Relaxed structures: Mg2ZrO4

In Mg2ZrO4, a fraction x of the O atoms was replaced by S. Every composition used one cell of 7 atoms with 4 of these sites, and the atoms and the lattice relaxed.

Mg2ZrO4 (C2/m), relaxed in optPBE-vdW (VASP):
{"group": "C2/m", "cell": {"a": 11.079, "b": 3.357, "c": 5.185, "beta": 106.18}, "sites": [["Mg", "4i", 0.1463, 0.5, 0.5217], ["O", "4i", 0.0529, 0.5, 0.7939], ["O", "4i", 0.1627, 0, 0.3241], ["Zr", "2a", 0, 0, 0]]}

Mg2ZrO4 (C2/m), relaxed in LDA (CP2K):
{"group": "C2/m", "cell": {"a": 11.036, "b": 3.305, "c": 5.096, "beta": 106.82}, "sites": [["Mg", "4i", 0.1466, 0.5, 0.5262], ["O", "4i", 0.0506, 0.5, 0.7941], ["O", "4i", 0.1627, 0, 0.324], ["Zr", "2a", 0, 0, 0]]}

Mg2ZrSO3 (Cm), relaxed in PBEsol (our DFT code):
{"group": "Cm", "cell": {"a": 11.966, "b": 3.367, "c": 5.21, "beta": 99.21}, "sites": [["Mg", "2a", 0.1672, 0.5, 0.5954], ["Mg", "2a", 0.375, 0, 0.5083], ["O", "2a", 0.0306, 0.5, 0.7611], ["O", "2a", 0.3394, 0.5, 0.6977], ["O", "2a", 0.4344, 0, 0.1807], ["S", "2a", 0.1747, 0, 0.2673], ["Zr", "2a", 0.4788, 0.5, 0.9894]]}

Mg2ZrSO3 (Cm), relaxed in optPBE-vdW (VASP):
{"group": "Cm", "cell": {"a": 12.045, "b": 3.409, "c": 5.261, "beta": 98.95}, "sites": [["Mg", "2a", 0.1675, 0.5, 0.5933], ["Mg", "2a", 0.3752, 0, 0.5093], ["O", "2a", 0.0313, 0.5, 0.7602], ["O", "2a", 0.3395, 0.5, 0.6963], ["O", "2a", 0.4335, 0, 0.1809], ["S", "2a", 0.1741, 0, 0.2701], ["Zr", "2a", 0.4788, 0.5, 0.9899]]}

Mg2ZrSO3 (Cm), relaxed in LDA (CP2K):
{"group": "Cm", "cell": {"a": 11.981, "b": 3.348, "c": 5.166, "beta": 99.71}, "sites": [["Mg", "2a", 0.167, 0.5, 0.6012], ["Mg", "2a", 0.3742, 0, 0.5047], ["O", "2a", 0.0299, 0.5, 0.762], ["O", "2a", 0.3399, 0.5, 0.6965], ["O", "2a", 0.4354, 0, 0.1797], ["S", "2a", 0.1743, 0, 0.2665], ["Zr", "2a", 0.4793, 0.5, 0.9893]]}

Mg2ZrS2O2 (Cm), relaxed in PBEsol (our DFT code):
{"group": "Cm", "cell": {"a": 12.901, "b": 3.526, "c": 5.569, "beta": 105.73}, "sites": [["Mg", "2a", 0.1322, 0.5, 0.5148], ["Mg", "2a", 0.3142, 0, 0.4216], ["O", "2a", 0.0785, 0.5, 0.8319], ["O", "2a", 0.1541, 0, 0.3154], ["S", "2a", 0.3337, 0.5, 0.7138], ["S", "2a", 0.452, 0, 0.2181], ["Zr", "2a", 0.0353, 0, 0.9845]]}

Mg2ZrS2O2 (Cm), relaxed in optPBE-vdW (VASP):
{"group": "Cm", "cell": {"a": 12.987, "b": 3.574, "c": 5.621, "beta": 105.41}, "sites": [["Mg", "2a", 0.1321, 0.5, 0.5149], ["Mg", "2a", 0.3137, 0, 0.4223], ["O", "2a", 0.0793, 0.5, 0.8316], ["O", "2a", 0.1541, 0, 0.3163], ["S", "2a", 0.3336, 0.5, 0.7095], ["S", "2a", 0.4519, 0, 0.22], ["Zr", "2a", 0.0353, 0, 0.9853]]}

Mg2ZrS2O2 (Cm), relaxed in LDA (CP2K):
{"group": "Cm", "cell": {"a": 12.943, "b": 3.509, "c": 5.526, "beta": 106.53}, "sites": [["Mg", "2a", 0.133, 0.5, 0.5208], ["Mg", "2a", 0.3133, 0, 0.4111], ["O", "2a", 0.0785, 0.5, 0.837], ["O", "2a", 0.1531, 0, 0.3193], ["S", "2a", 0.3352, 0.5, 0.7105], ["S", "2a", 0.4526, 0, 0.2168], ["Zr", "2a", 0.0343, 0, 0.9844]]}

Mg2ZrS3O (Cm), relaxed in PBEsol (our DFT code):
{"group": "Cm", "cell": {"a": 14.185, "b": 3.606, "c": 5.75, "beta": 98.93}, "sites": [["Mg", "2a", 0.1088, 0.5, 0.5024], ["Mg", "2a", 0.3362, 0, 0.4711], ["O", "2a", 0.0599, 0.5, 0.8102], ["S", "2a", 0.17, 0, 0.2922], ["S", "2a", 0.3506, 0.5, 0.7465], ["S", "2a", 0.4574, 0, 0.2253], ["Zr", "2a", 0.0171, 0, 0.9524]]}

Mg2ZrS3O (Cm), relaxed in optPBE-vdW (VASP):
{"group": "Cm", "cell": {"a": 14.298, "b": 3.659, "c": 5.796, "beta": 97.66}, "sites": [["Mg", "2a", 0.1069, 0.5, 0.4963], ["Mg", "2a", 0.3345, 0, 0.4752], ["O", "2a", 0.061, 0.5, 0.8083], ["S", "2a", 0.1708, 0, 0.2939], ["S", "2a", 0.3526, 0.5, 0.7463], ["S", "2a", 0.457, 0, 0.2279], ["Zr", "2a", 0.0172, 0, 0.9522]]}

Mg2ZrS3O (Cm), relaxed in LDA (CP2K):
{"group": "Cm", "cell": {"a": 14.048, "b": 3.585, "c": 5.656, "beta": 100.37}, "sites": [["Mg", "2a", 0.1205, 0.5, 0.5176], ["Mg", "2a", 0.3386, 0, 0.4667], ["O", "2a", 0.0552, 0.5, 0.8062], ["S", "2a", 0.1701, 0, 0.2816], ["S", "2a", 0.3413, 0.5, 0.7494], ["S", "2a", 0.4611, 0, 0.2295], ["Zr", "2a", 0.0133, 0, 0.9491]]}

Mg2ZrS4 (C2/m), relaxed in PBEsol (our DFT code):
{"group": "C2/m", "cell": {"a": 13.454, "b": 3.866, "c": 6.265, "beta": 105.54}, "sites": [["Mg", "4i", 0.1375, 0.5, 0.4737], ["S", "4i", 0.0539, 0.5, 0.7846], ["S", "4i", 0.1772, 0, 0.2717], ["Zr", "2a", 0, 0, 0]]}

Mg2ZrS4 (C2/m), relaxed in optPBE-vdW (VASP):
{"group": "C2/m", "cell": {"a": 13.562, "b": 3.921, "c": 6.322, "beta": 104.88}, "sites": [["Mg", "4i", 0.138, 0.5, 0.4749], ["S", "4i", 0.0547, 0.5, 0.7844], ["S", "4i", 0.1759, 0, 0.2754], ["Zr", "2a", 0, 0, 0]]}

Mg2ZrS4 (C2/m), relaxed in LDA (CP2K):
{"group": "C2/m", "cell": {"a": 13.563, "b": 3.832, "c": 6.215, "beta": 105.82}, "sites": [["Mg", "4i", 0.1383, 0.5, 0.4793], ["S", "4i", 0.0531, 0.5, 0.786], ["S", "4i", 0.1762, 0, 0.2695], ["Zr", "2a", 0, 0, 0]]}
